Relaxed structures: SnSiO4

In SnSiO4, a fraction x of the Sn atoms was replaced by Ge. Every composition used one cell of 12 atoms with 2 of these sites, and the atoms and the lattice relaxed.

SnSiO4 (C2), relaxed in PBE+D3(BJ) (VASP):
{"group": "C2", "cell": {"a": 8.961, "b": 5.165, "c": 9.035, "beta": 91.37}, "sites": [["O", "2a", 0, 0.2434, 0], ["O", "2b", 0, 0.4716, 0.5], ["O", "4c", 0.1599, 0.6397, 0.2712], ["O", "4c", 0.1671, 0.7101, 0.9194], ["O", "4c", 0.2303, 0.7895, 0.5411], ["Si", "4c", 0.1654, 0.5474, 0.4439], ["Sn", "4c", 0.1662, 0.4558, 0.0826]]}

SnSiO4 (C2), relaxed in PBEsol (CP2K):
{"group": "C2", "cell": {"a": 8.973, "b": 5.189, "c": 9.123, "beta": 91.52}, "sites": [["O", "2a", 0, 0.2512, 0], ["O", "2b", 0, 0.4682, 0.5], ["O", "4c", 0.1618, 0.6389, 0.2748], ["O", "4c", 0.1641, 0.7211, 0.9231], ["O", "4c", 0.2338, 0.7771, 0.5437], ["Si", "4c", 0.166, 0.54, 0.4449], ["Sn", "4c", 0.1668, 0.4633, 0.0843]]}

SnGeSi2O8 (P1), relaxed in PBE (GPAW) (doubtful):
12
Lattice="0.1376 -4.5606 2.584 0.1315 -4.5792 -2.6162 8.799 -0.0076 0.0106" pbc="T T T"
O 4.996 -6.946 -1.234
O 4.134 -2.14 -1.216
O 8.795 -4.669 -1.096
Ge 8.305 -6.115 -0.174
O 4.626 -4.537 -0.173
Sn 0.675 -3.076 -0.158
Si 5.141 -6.059 0.135
Si 4.029 -3.047 0.149
O 6.717 -6.044 0.611
O 2.458 -3.144 0.614
O 0.745 -6.202 1.095
O 8.189 -2.908 1.322
